Relaxed structures: InGa3Se4

In InGa3Se4, every Se atom was replaced by S or Te. Each began in the structure of InGa3Se4, and the atoms and the lattice relaxed within its symmetry.

InGa3Se4 (P3m1), relaxed in r2SCAN+D3(BJ) (VASP):
{"group": "P3m1", "cell": {"a": 3.816, "c": 32.529}, "sites": [["Ga", "1a", 0, 0, 0.0342], ["Ga", "1a", 0, 0, 0.5468], ["Ga", "1a", 0, 0, 0.9594], ["Ga", "1c", "2/3", "1/3", 0.2032], ["Ga", "1c", "2/3", "1/3", 0.7158], ["Ga", "1c", "2/3", "1/3", 0.7906], ["In", "1a", 0, 0, 0.4666], ["In", "1c", "2/3", "1/3", 0.2834], ["Se", "1b", "1/3", "2/3", 0.1682], ["Se", "1b", "1/3", "2/3", 0.3257], ["Se", "1b", "1/3", "2/3", 0.6812], ["Se", "1b", "1/3", "2/3", 0.8253], ["Se", "1c", "2/3", "1/3", 0.0689], ["Se", "1c", "2/3", "1/3", 0.4242], ["Se", "1c", "2/3", "1/3", 0.5817], ["Se", "1c", "2/3", "1/3", 0.9248]]}

InGa3Se4 (P3m1), relaxed in PBE+D3(BJ) (GPAW):
{"group": "P3m1", "cell": {"a": 3.836, "c": 32.164}, "sites": [["Ga", "1a", 0, 0, 0.0354], ["Ga", "1a", 0, 0, 0.5464], ["Ga", "1a", 0, 0, 0.9591], ["Ga", "1c", "2/3", "1/3", 0.2035], ["Ga", "1c", "2/3", "1/3", 0.7147], ["Ga", "1c", "2/3", "1/3", 0.791], ["In", "1a", 0, 0, 0.4652], ["In", "1c", "2/3", "1/3", 0.2847], ["Se", "1b", "1/3", "2/3", 0.1673], ["Se", "1b", "1/3", "2/3", 0.328], ["Se", "1b", "1/3", "2/3", 0.6787], ["Se", "1b", "1/3", "2/3", 0.8269], ["Se", "1c", "2/3", "1/3", 0.0713], ["Se", "1c", "2/3", "1/3", 0.422], ["Se", "1c", "2/3", "1/3", 0.5826], ["Se", "1c", "2/3", "1/3", 0.9232]]}

InGa3S4 (P3m1), relaxed in r2SCAN+D3(BJ) (VASP):
{"group": "P3m1", "cell": {"a": 3.643, "c": 31.43}, "sites": [["Ga", "1a", 0, 0, 0.0354], ["Ga", "1a", 0, 0, 0.5486], ["Ga", "1a", 0, 0, 0.9578], ["Ga", "1c", "2/3", "1/3", 0.2017], ["Ga", "1c", "2/3", "1/3", 0.7143], ["Ga", "1c", "2/3", "1/3", 0.7918], ["In", "1a", 0, 0, 0.4654], ["In", "1c", "2/3", "1/3", 0.2849], ["S", "1b", "1/3", "2/3", 0.1685], ["S", "1b", "1/3", "2/3", 0.3261], ["S", "1b", "1/3", "2/3", 0.6813], ["S", "1b", "1/3", "2/3", 0.8248], ["S", "1c", "2/3", "1/3", 0.0684], ["S", "1c", "2/3", "1/3", 0.4242], ["S", "1c", "2/3", "1/3", 0.5818], ["S", "1c", "2/3", "1/3", 0.9248]]}

InGa3S4 (P3m1), relaxed in PBE+D3(BJ) (GPAW):
{"group": "P3m1", "cell": {"a": 3.668, "c": 31.168}, "sites": [["Ga", "1a", 0, 0, 0.0365], ["Ga", "1a", 0, 0, 0.5481], ["Ga", "1a", 0, 0, 0.9577], ["Ga", "1c", "2/3", "1/3", 0.2019], ["Ga", "1c", "2/3", "1/3", 0.7135], ["Ga", "1c", "2/3", "1/3", 0.7924], ["In", "1a", 0, 0, 0.4641], ["In", "1c", "2/3", "1/3", 0.2858], ["S", "1b", "1/3", "2/3", 0.1674], ["S", "1b", "1/3", "2/3", 0.3276], ["S", "1b", "1/3", "2/3", 0.6792], ["S", "1b", "1/3", "2/3", 0.8266], ["S", "1c", "2/3", "1/3", 0.0708], ["S", "1c", "2/3", "1/3", 0.4224], ["S", "1c", "2/3", "1/3", 0.5826], ["S", "1c", "2/3", "1/3", 0.9234]]}

InGa3Te4 (P3m1), held on the lattice of InGa3Se4, relaxed in r2SCAN+D3(BJ) (VASP):
{"group": "P3m1", "cell": {"a": 3.816, "c": 32.524}, "sites": [["Ga", "1a", 0, 0, 0.033], ["Ga", "1a", 0, 0, 0.5454], ["Ga", "1a", 0, 0, 0.9608], ["Ga", "1c", "2/3", "1/3", 0.2046], ["Ga", "1c", "2/3", "1/3", 0.717], ["Ga", "1c", "2/3", "1/3", 0.7892], ["In", "1a", 0, 0, 0.4682], ["In", "1c", "2/3", "1/3", 0.2818], ["Te", "1b", "1/3", "2/3", 0.1636], ["Te", "1b", "1/3", "2/3", 0.3311], ["Te", "1b", "1/3", "2/3", 0.6762], ["Te", "1b", "1/3", "2/3", 0.83], ["Te", "1c", "2/3", "1/3", 0.0736], ["Te", "1c", "2/3", "1/3", 0.419], ["Te", "1c", "2/3", "1/3", 0.5861], ["Te", "1c", "2/3", "1/3", 0.9203]]}

InGa3Te4 (P3m1), held on the lattice of InGa3Se4, relaxed in PBE+D3(BJ) (GPAW):
{"group": "P3m1", "cell": {"a": 3.836, "c": 32.164}, "sites": [["Ga", "1a", 0, 0, 0.0339], ["Ga", "1a", 0, 0, 0.5456], ["Ga", "1a", 0, 0, 0.9603], ["Ga", "1c", "2/3", "1/3", 0.2044], ["Ga", "1c", "2/3", "1/3", 0.7161], ["Ga", "1c", "2/3", "1/3", 0.7898], ["In", "1a", 0, 0, 0.4673], ["In", "1c", "2/3", "1/3", 0.2827], ["Te", "1b", "1/3", "2/3", 0.1622], ["Te", "1b", "1/3", "2/3", 0.333], ["Te", "1b", "1/3", "2/3", 0.674], ["Te", "1b", "1/3", "2/3", 0.8319], ["Te", "1c", "2/3", "1/3", 0.0756], ["Te", "1c", "2/3", "1/3", 0.4173], ["Te", "1c", "2/3", "1/3", 0.5874], ["Te", "1c", "2/3", "1/3", 0.9186]]}
